Relaxed structures: ScInN2

The amount of C in ScInN2 was varied, by putting it in place of one N atom (next to 6 In) in cells of 32 and 8 atoms. In each cell the atoms and the lattice relaxed.

C substituting for N (next to 6 In) in ScInN2 (R-3m), 6.25% C, spin-polarized, relaxed in PBEsol (VASP):
{"group": "R-3m", "cell": {"a": 6.473, "c": 31.61}, "sites": [["C", "3a", 0, 0, 0], ["In", "6c", 0, 0, 0.3767], ["In", "18h", 0.0007, 0.5003, 0.6229], ["N", "3b", 0, 0, 0.5], ["N", "6c", 0, 0, 0.2472], ["N", "9d", 0, 0.5, 0.5], ["N", "9e", 0, 0.5, 0], ["N", "18h", 0.0021, 0.501, 0.2458], ["Sc", "6c", 0, 0, 0.1262], ["Sc", "18h", 0.0011, 0.5006, 0.126]]}

C substituting for N (next to 6 In) in ScInN2 (R-3m), 25% C, relaxed in PBEsol (VASP):
8
Lattice="1.616 2.799 0 -1.616 2.799 0 0 -1.866 10.7425" pbc="T T T"
N 0 0 0
Sc 0 1.866 1.285
N 0 3.732 2.515
In 0 0 3.904
C 0 1.866 5.371
In 0 3.732 6.839
N 0 0 8.228
Sc 0 1.866 9.457
